Relaxed structures: La2LuAlO6

In La2LuAlO6, every Lu atom was replaced by Sc, Y or Bi. Each began in the structure of La2LuAlO6, and the atoms and the lattice relaxed within its symmetry.

La2ScAlO6 (C2/m), relaxed in LDA (VASP):
{"group": "C2/m", "cell": {"a": 9.453, "b": 5.451, "c": 5.521, "beta": 125.23}, "sites": [["Al", "2c", 0, 0, 0.5], ["La", "4i", 0.2483, 0.5, 0.7407], ["O", "4i", 0.2395, 0, 0.8196], ["O", "8j", 0.0437, 0.2417, 0.3056], ["Sc", "2b", 0, 0.5, 0]]}

La2YAlO6 (C2/m), unstable to distortion according to a learned potential, relaxed in LDA (VASP):
{"group": "C2/m", "cell": {"a": 9.633, "b": 5.563, "c": 5.66, "beta": 124.14}, "sites": [["Al", "2c", 0, 0, 0.5], ["La", "4i", 0.2454, 0.5, 0.7303], ["O", "4i", 0.2311, 0, 0.8327], ["O", "8j", 0.0578, 0.2372, 0.3295], ["Y", "2b", 0, 0.5, 0]]}

La2BiAlO6 (C2/m), unstable to distortion according to a learned potential, relaxed in LDA (VASP):
{"group": "C2/m", "cell": {"a": 9.721, "b": 5.609, "c": 5.766, "beta": 122.43}, "sites": [["Al", "2c", 0, 0, 0.5], ["Bi", "2b", 0, 0.5, 0], ["La", "4i", 0.2425, 0.5, 0.7218], ["O", "4i", 0.2209, 0, 0.8396], ["O", "8j", 0.0705, 0.2343, 0.3515]]}

La2ScAlO6 (C2/m), held on the lattice of La2LuAlO6, relaxed in r2SCAN (VASP):
{"group": "C2/m", "cell": {"a": 9.717, "b": 5.616, "c": 5.674, "beta": 124.5}, "sites": [["Al", "2c", 0, 0, 0.5], ["La", "4i", 0.247, 0.5, 0.7362], ["O", "4i", 0.2394, 0, 0.8233], ["O", "8j", 0.0464, 0.2414, 0.3093], ["Sc", "2b", 0, 0.5, 0]]}

La2ScAlO6 (C2/m), held on the lattice of La2LuAlO6, relaxed in LDA (VASP):
{"group": "C2/m", "cell": {"a": 9.586, "b": 5.537, "c": 5.62, "beta": 124.58}, "sites": [["Al", "2c", 0, 0, 0.5], ["La", "4i", 0.2466, 0.5, 0.7359], ["O", "4i", 0.2398, 0, 0.8242], ["O", "8j", 0.0471, 0.2425, 0.3094], ["Sc", "2b", 0, 0.5, 0]]}
